Computed properties of Pb2GeS2Se (P3m1)

This crystal was built from Pb2SnS2Se (P3m1; itself made from PbS by substitution) by replacing Sn by Ge.

Structure relaxed by PBE in the program Quantum ESPRESSO. Also run on that structure: the hybrid HSE06@PBE (GPAW) and LAK (VASP). Relaxed separately: the machine-learned potential PET-OMAD-S.

Computing times, on virtual CPUs of a shared server
Method | k-points | One run
PBE (Quantum ESPRESSO) | 7×7×3 | 3.1 min on 2 CPUs
LAK (VASP) | 7×7×3 | not given
HSE06@PBE (GPAW) | 4×4×2 | not given
PET-OMAD-S | n/a | under 1 s on 1 CPU
One run is the wall time to compute the 6-atom cell from scratch, at fixed geometry with those k-points, plus any analysis of its bands, orbitals and charges, which differs between methods.

A machine-learned potential finds that this structure, once disturbed, distorts and gains at least 6 meV per atom. Spin-orbit coupling is left out of the properties listed below, though the crystal holds Pb. The formation energy's elemental references include the S8 molecule.

The crystal is trigonal (P3m1). Its primitive cell in extended XYZ format, in Å:
6
Lattice="2.0754 -3.5946 0 -4.1507 0 0 0 0 -10.415" pbc="T T T"
S 0 0 -5.275
S 0 -2.396 -1.674
Se -2.075 -1.198 -8.352
Ge 0 -2.396 -6.954
Pb 0 0 -0.092
Pb -2.075 -1.198 -3.69

Ge has 3 S at 2.93 and 3 Se at 2.77 Å.

Property | Method and value
Band gap (eV) | PBE gives 0.50, HSE06@PBE gives 0.82, LAK gives 0.97
Formation energy (eV/atom) | PBE gives −0.425, PET-OMAD-S gives −0.434
Volume per atom (Å³) | PBE gives 25.90, PET-OMAD-S gives 24.27
Bulk modulus (GPa) | PET-OMAD-S gives 51
Harmonic-mean electron mass (m_e) | PBE gives 0.202
Harmonic-mean hole mass (m_e) | PBE gives 0.18

In PBE the gap is direct.

At 0 K, PET-OMAD-S finds a vibration that is very soft or unstable.